Crystal record: Zn2Y (P6/mmm)

This crystal was derived from Mg2Y (P6/mmm) by replacing Mg by Zn.

The DFT code relaxed the cell in PBEsol, with the DFT code's soft PAW datasets, plane waves to 420 eV, Gaussian smearing of 0.1 eV. A copy was also relaxed with r2SCAN.

Computing times, on virtual CPUs of a shared AMD EPYC server
Method | k-points | One run
PBEsol | 8×8×11 | 9.5 s on 1 CPU
r2SCAN | 8×8×11 | 16 s on 1 CPU
One run is the wall time to compute the 3-atom cell from scratch, at fixed geometry with those k-points, plus any analysis of its bands, orbitals and charges, which differs between methods.

The cell's proportions changed by 25% as it relaxed. The plasma energy is the unscreened one, from the bands' slopes on the Fermi surface, which was sampled on a fine grid of its own, and not on the k-mesh. It is not the plasmon's energy, which is shifted by transitions between bands. Among metals that have been measured, Drude fits to optical data mostly come within 10% of such values for simple and noble metals. They are up to about 40% lower for transition metals and their compounds, and lower still for strongly correlated ones. The mean over directions is a root mean square. The product ρλ of resistivity and mean free path follows from the Fermi surface alone, which was sampled on a fine grid of its own, and not on the k-mesh. It assumes one mean free path λ for all electrons, and gives neither ρ nor λ by itself. The smaller it is, the less resistivity a thin film's or wire's surfaces add. As a guide to real films it is rough: among metals that have been measured, fits to resistivity against thickness match it for some, and are larger for most, at times tenfold. The mean over directions is a harmonic one, and can be far from the value in any one direction: here the values in the basal plane and along c differ by a factor of up to 2.0.

The crystal is hexagonal (P6/mmm). Its primitive cell in extended XYZ format, in Å:
3
Lattice="4.3968 0 0 -2.1984 3.8077 0 0 0 3.4621" pbc="T T T"
Zn 0 2.538 1.731
Zn 2.198 1.269 1.731
Y 0 0 0

Property | PBEsol | r2SCAN
Formation energy (eV/atom) | −0.401 | −0.448
Volume per atom (Å³) | 19.32 | 19.94
Drude plasma energy (mean over directions), in eV | 5.28 | 5.46
Resistivity times mean free path, ρλ (mean over directions), in 10⁻¹⁶ Ω m² | 10.4 | 11.1

It has no band gap in PBEsol, and the states at the Fermi level are mainly Y d and Zn p.

At 0 K, PBEsol finds an imaginary vibration in a supercell of 192 atoms, which may only come from too few k-points.